Relaxed structures: Ti3CN2

In Ti3CN2, one N atom in 8 was replaced by O or Se. All runs used one cell of 24 atoms, in which the atoms and the lattice relaxed.

Se substituting for N in Ti3CN2 (P-3m1), 1 in 8, relaxed in PBE (VASP):
{"group": "P3m1", "cell": {"a": 6.177, "c": 7.576}, "sites": [["C", "1b", "1/3", "2/3", 0.5116], ["C", "3d", 0.3313, 0.1656, 0.5011], ["N", "1c", "2/3", "1/3", 0.8135], ["N", "3d", 0.0015, 0.5008, 0.1637], ["N", "3d", 0.1675, 0.3351, 0.8376], ["Se", "1a", 0, 0, 0.159], ["Ti", "1a", 0, 0, 0.6666], ["Ti", "1b", "1/3", "2/3", 0.0053], ["Ti", "1c", "2/3", "1/3", 0.3297], ["Ti", "3d", 0.1771, 0.3541, 0.355], ["Ti", "3d", 0.3714, 0.1857, 0.9803], ["Ti", "3d", 0.5025, 0.005, 0.667]]}
